Relaxed structures: Sn

A uniaxial stress strained pure Sn along [100]. Positive strain is tensile. The atoms and the rest of the lattice relaxed, so that the only stress is the imposed one.

Sn (I41/amd), relaxed in MS-B86bl (VASP):
{"group": "I4_1/amd", "origin": 2, "cell": {"a": 5.855, "c": 3.184}, "sites": [["Sn", "4a", 0, 0.25, 0.875]]}

Sn (I41/amd), +0.5% uniaxial strain along [100], relaxed in r2SCAN (our DFT code):
{"group": "Imma", "cell": {"a": 5.855, "b": 5.894, "c": 3.202}, "sites": [["Sn", "4e", 0, 0.25, 0.1204]]}

Sn (I41/amd), +0.5% uniaxial strain along [100], relaxed in PBEsol (our DFT code):
{"group": "Imma", "cell": {"a": 5.8, "b": 5.854, "c": 3.166}, "sites": [["Sn", "4e", 0, 0.25, 0.1147]]}

Sn (I41/amd), +0.5% uniaxial strain along [100], relaxed in r2SCAN+rVV10 (VASP):
{"group": "Imma", "cell": {"a": 5.819, "b": 5.868, "c": 3.188}, "sites": [["Sn", "4e", 0, 0.25, 0.1168]]}

Sn (I41/amd), +0.5% uniaxial strain along [100], relaxed in MS-B86bl (VASP):
{"group": "Imma", "cell": {"a": 5.848, "b": 5.886, "c": 3.179}, "sites": [["Sn", "4e", 0, 0.25, 0.1209]]}

Sn (I41/amd), +0.5% uniaxial strain along [100], relaxed in HSE06 (our DFT code):
{"group": "Imma", "cell": {"a": 5.864, "b": 5.902, "c": 3.168}, "sites": [["Sn", "4e", 0, 0.25, 0.1194]]}

Sn (I41/amd), +0.5% uniaxial strain along [100], relaxed in optB88-vdW (CP2K):
{"group": "Imma", "cell": {"a": 6.025, "b": 6.072, "c": 3.308}, "sites": [["Sn", "4e", 0, 0.25, 0.1178]]}

Sn (I41/amd), +1% uniaxial strain along [100], relaxed in r2SCAN (our DFT code):
{"group": "Imma", "cell": {"a": 5.837, "b": 5.924, "c": 3.199}, "sites": [["Sn", "4e", 0, 0.25, 0.1124]]}

Sn (I41/amd), +1% uniaxial strain along [100], relaxed in PBEsol (our DFT code):
{"group": "Imma", "cell": {"a": 5.772, "b": 5.883, "c": 3.167}, "sites": [["Sn", "4e", 0, 0.25, 0.1043]]}

Sn (I41/amd), +1% uniaxial strain along [100], relaxed in r2SCAN+rVV10 (VASP):
{"group": "Imma", "cell": {"a": 5.805, "b": 5.897, "c": 3.184}, "sites": [["Sn", "4e", 0, 0.25, 0.1108]]}

Sn (I41/amd), +1% uniaxial strain along [100], relaxed in MS-B86bl (VASP):
{"group": "Imma", "cell": {"a": 5.792, "b": 5.915, "c": 3.188}, "sites": [["Sn", "4e", 0, 0.25, 0.102]]}

Sn (I41/amd), +1% uniaxial strain along [100], relaxed in HSE06 (our DFT code):
{"group": "Imma", "cell": {"a": 5.844, "b": 5.932, "c": 3.169}, "sites": [["Sn", "4e", 0, 0.25, 0.1111]]}

Sn (I41/amd), +1% uniaxial strain along [100], relaxed in optB88-vdW (CP2K):
{"group": "Imma", "cell": {"a": 6.009, "b": 6.102, "c": 3.307}, "sites": [["Sn", "4e", 0, 0.25, 0.1112]]}

Sn (I41/amd), +1.5% uniaxial strain along [100], relaxed in r2SCAN (our DFT code):
{"group": "Imma", "cell": {"a": 5.826, "b": 5.953, "c": 3.195}, "sites": [["Sn", "4e", 0, 0.25, 0.1067]]}

Sn (I41/amd), +1.5% uniaxial strain along [100], relaxed in PBEsol (our DFT code):
{"group": "Imma", "cell": {"a": 5.746, "b": 5.912, "c": 3.17}, "sites": [["Sn", "4e", 0, 0.25, 0.0938]]}

Sn (I41/amd), +1.5% uniaxial strain along [100], relaxed in optB88-vdW (VASP):
{"group": "Imma", "cell": {"a": 5.888, "b": 6.03, "c": 3.225}, "sites": [["Sn", "4e", 0, 0.25, 0.102]]}

Sn (I41/amd), +1.5% uniaxial strain along [100], relaxed in r2SCAN+rVV10 (VASP):
{"group": "Imma", "cell": {"a": 5.793, "b": 5.926, "c": 3.182}, "sites": [["Sn", "4e", 0, 0.25, 0.1044]]}

Sn (I41/amd), +1.5% uniaxial strain along [100], relaxed in MS-B86bl (VASP):
{"group": "Imma", "cell": {"a": 5.733, "b": 5.945, "c": 3.199}, "sites": [["Sn", "4e", 0, 0.25, 0.0817]]}

Sn (I41/amd), +1.5% uniaxial strain along [100], relaxed in HSE06 (our DFT code):
{"group": "Imma", "cell": {"a": 5.795, "b": 5.961, "c": 3.18}, "sites": [["Sn", "4e", 0, 0.25, 0.0959]]}

Sn (I41/amd), +1.5% uniaxial strain along [100], other dimensions held, relaxed in r2SCAN (our DFT code):
{"group": "Imma", "cell": {"a": 5.865, "b": 5.953, "c": 3.206}, "sites": [["Sn", "4e", 0, 0.25, 0.1127]]}

Sn (I41/amd), +1.5% uniaxial strain along [100], other dimensions held, relaxed in PBEsol (our DFT code):
{"group": "Imma", "cell": {"a": 5.825, "b": 5.912, "c": 3.167}, "sites": [["Sn", "4e", 0, 0.25, 0.1092]]}

Sn (I41/amd), +1.5% uniaxial strain along [100], other dimensions held, relaxed in r2SCAN+rVV10 (VASP):
{"group": "Imma", "cell": {"a": 5.838, "b": 5.926, "c": 3.191}, "sites": [["Sn", "4e", 0, 0.25, 0.1118]]}

Sn (I41/amd), +1.5% uniaxial strain along [100], other dimensions held, relaxed in MS-B86bl (VASP):
{"group": "Imma", "cell": {"a": 5.857, "b": 5.945, "c": 3.185}, "sites": [["Sn", "4e", 0, 0.25, 0.1033]]}

Sn (I41/amd), +1.5% uniaxial strain along [100], other dimensions held, relaxed in HSE06 (our DFT code):
{"group": "Imma", "cell": {"a": 5.873, "b": 5.961, "c": 3.172}, "sites": [["Sn", "4e", 0, 0.25, 0.1117]]}

Sn (I41/amd), +1.5% uniaxial strain along [100], other dimensions held, relaxed in optB88-vdW (CP2K):
{"group": "Imma", "cell": {"a": 6.042, "b": 6.132, "c": 3.311}, "sites": [["Sn", "4e", 0, 0.25, 0.1118]]}
